Relaxed structures: PbGe

One point defect at a time was put into PbGe: Ge vacancy; H interstitial. The perfect cell has 32 atoms. Its lattice was held, and the atoms relaxed.

A neutral H interstitial in PbGe (F-43m), 32-atom cell, relaxed in PBE (GPAW):
{"group": "R3m", "cell": {"a": 18.184, "c": 11.136}, "sites": [["Ge", "3a", 0, 0, 0.4601], ["Ge", "9b", 0.0003, 0.5001, 0.4976], ["Ge", "9b", 0.0839, 0.1678, 0.1608], ["Ge", "9b", 0.1729, 0.0864, 0.8337], ["Ge", "18c", 0.0831, 0.4159, 0.1628], ["H", "3a", 0, 0, 0.6081], ["Pb", "3a", 0, 0, 0.7937], ["Pb", "9b", 0.0859, 0.1719, 0.4085], ["Pb", "9b", 0.1669, 0.3338, 0.079], ["Pb", "9b", 0.1675, 0.0837, 0.0826], ["Pb", "18c", 0.0013, 0.2516, 0.7458]]}
